Relaxed structures: Ba2ScBiO6

One point defect at a time was put into Ba2ScBiO6: O vacancy; O interstitial. The perfect cell has 30 atoms. Its lattice was held, and the atoms relaxed.

A neutral O vacancy in Ba2ScBiO6 (Fm-3m), 30-atom cell, relaxed in HSE06:
{"group": "Fmm2", "cell": {"a": 8.356, "b": 25.067, "c": 8.356}, "sites": [["Ba", "8b", 0.25, 0.25, 0.0821], ["Ba", "16e", 0.2418, 0.0869, 0.5708], ["Bi", "4a", 0, 0, 0.3212], ["Bi", "8c", 0, 0.1673, 0.8331], ["O", "4a", 0, 0, 0.5736], ["O", "8c", 0, 0.0838, 0.8387], ["O", "8c", 0, 0.0874, 0.3438], ["O", "8c", 0, 0.1672, 0.0811], ["O", "8c", 0, 0.1672, 0.5854], ["O", "8c", 0, 0.2494, 0.8338], ["O", "8d", 0.233, 0, 0.8707], ["O", "16e", 0.2482, 0.1676, 0.8339], ["Sc", "4a", 0, 0, 0.8075], ["Sc", "8c", 0, 0.1672, 0.3295]]}

A neutral O vacancy in Ba2ScBiO6 (Fm-3m), 30-atom cell, relaxed in PBEsol:
{"group": "Fmm2", "cell": {"a": 8.344, "b": 25.032, "c": 8.344}, "sites": [["Ba", "8b", 0.25, 0.25, 0.0819], ["Ba", "16e", 0.2408, 0.0867, 0.5694], ["Bi", "4a", 0, 0, 0.3179], ["Bi", "8c", 0, 0.1671, 0.8331], ["O", "4a", 0, 0, 0.5746], ["O", "8c", 0, 0.0829, 0.8412], ["O", "8c", 0, 0.0874, 0.3445], ["O", "8c", 0, 0.1669, 0.5833], ["O", "8c", 0, 0.1673, 0.0831], ["O", "8c", 0, 0.25, 0.334], ["O", "8d", 0.2334, 0, 0.8712], ["O", "16e", 0.2497, 0.1676, 0.3342], ["Sc", "4a", 0, 0, 0.8076], ["Sc", "8c", 0, 0.1671, 0.329]]}

A neutral O vacancy in Ba2ScBiO6 (Fm-3m), 30-atom cell, relaxed in r2SCAN:
{"group": "Fmm2", "cell": {"a": 8.383, "b": 25.15, "c": 8.383}, "sites": [["Ba", "8b", 0.25, 0.25, 0.0826], ["Ba", "16e", 0.2419, 0.0867, 0.572], ["Bi", "4a", 0, 0, 0.3188], ["Bi", "8c", 0, 0.1672, 0.8335], ["O", "4a", 0, 0, 0.5729], ["O", "8c", 0, 0.0833, 0.8395], ["O", "8c", 0, 0.0874, 0.343], ["O", "8c", 0, 0.1669, 0.5847], ["O", "8c", 0, 0.1672, 0.0824], ["O", "8c", 0, 0.2497, 0.834], ["O", "8d", 0.2335, 0, 0.8679], ["O", "16e", 0.2491, 0.1676, 0.8341], ["Sc", "4a", 0, 0, 0.8066], ["Sc", "8c", 0, 0.167, 0.3299]]}

A neutral O interstitial in Ba2ScBiO6 (Fm-3m), 30-atom cell, relaxed in HSE06:
31
Lattice="4.1778 0 4.1778 4.1778 0 -4.1778 0 12.5334 4.1778" pbc="T T T"
O 4.178 0.515 -2.218
O 4.178 4.204 -2.095
O 4.178 10.487 -0.141
O 2.057 0.031 -0.017
Sc 4.178 0.019 0.031
O 6.298 0.031 -0.017
O 2.097 4.21 -0.015
Bi 4.178 4.207 -0.013
O 6.259 4.21 -0.015
O 4.178 6.271 0.05
Sc 4.178 8.343 0.014
O 4.178 2.144 0.051
O 4.178 0.081 2.026
Ba 2.14 2.188 2.052
Ba 6.215 2.188 2.052
O 4.178 4.23 2.067
Ba 2.091 6.274 2.093
Ba 6.265 6.274 2.093
O 4.178 8.43 2.116
Ba 2.008 10.34 2.091
Ba 6.347 10.34 2.091
O 4.178 11.682 2.39
Bi 4.178 0.037 4.041
O 4.178 2.129 4.042
O 4.178 6.283 4.122
Sc 4.178 4.204 4.155
O 2.089 8.337 4.192
Bi 4.178 8.343 4.2
O 6.266 8.337 4.192
O 4.178 10.371 4.491
O 4.178 8.193 6.289

A neutral O interstitial in Ba2ScBiO6 (Fm-3m), 30-atom cell, relaxed in PBEsol:
31
Lattice="4.1719 0 4.1719 4.1719 0 -4.1719 0 12.5158 4.1719" pbc="T T T"
O 4.172 0.511 -2.189
O 4.172 4.238 -2.109
O 4.172 10.449 -0.17
O 2.075 0.023 -0.015
Sc 4.172 0.011 0.019
O 6.269 0.023 -0.015
O 4.172 2.125 0.028
O 2.078 4.207 -0.015
Bi 4.172 4.202 -0.015
O 6.266 4.207 -0.015
Sc 4.172 8.335 0.015
O 4.172 6.281 0.093
O 4.172 0.124 2.012
Ba 2.143 2.181 2.046
Ba 6.201 2.181 2.046
O 4.172 4.194 2.079
Ba 2.091 6.262 2.088
Ba 6.253 6.262 2.088
O 4.172 8.46 2.093
Ba 2.001 10.321 2.09
Ba 6.343 10.321 2.09
O 4.172 11.628 2.386
Bi 4.172 0.033 4.04
O 4.172 2.139 4.072
O 4.172 6.263 4.071
Sc 4.172 4.199 4.15
O 2.072 8.329 4.181
Bi 4.172 8.337 4.189
O 6.272 8.329 4.181
O 4.172 10.382 4.526
O 4.172 8.149 6.29

A neutral O interstitial in Ba2ScBiO6 (Fm-3m), 30-atom cell, relaxed in r2SCAN:
31
Lattice="4.1916 0 4.1916 4.1916 0 -4.1916 0 12.5749 4.1916" pbc="T T T"
O 4.192 0.536 -2.215
O 4.192 4.214 -2.11
O 4.192 10.509 -0.134
O 2.074 0.028 -0.012
Sc 4.192 0.019 0.028
O 6.31 0.028 -0.012
O 2.096 4.224 -0.015
Bi 4.192 4.221 -0.014
O 6.287 4.224 -0.015
O 4.192 6.299 0.044
Sc 4.192 8.373 0.012
O 4.192 2.143 0.055
O 4.192 0.072 2.032
Ba 2.149 2.195 2.06
Ba 6.234 2.195 2.06
O 4.192 4.248 2.08
Ba 2.098 6.296 2.098
Ba 6.285 6.296 2.098
O 4.192 8.454 2.111
Ba 2.014 10.377 2.096
Ba 6.369 10.377 2.096
O 4.192 11.717 2.4
Bi 4.192 0.034 4.062
O 4.192 2.14 4.057
O 4.192 6.296 4.139
Sc 4.192 4.218 4.17
O 2.09 8.364 4.202
Bi 4.192 8.372 4.209
O 6.293 8.364 4.202
O 4.192 10.415 4.497
O 4.192 8.227 6.313
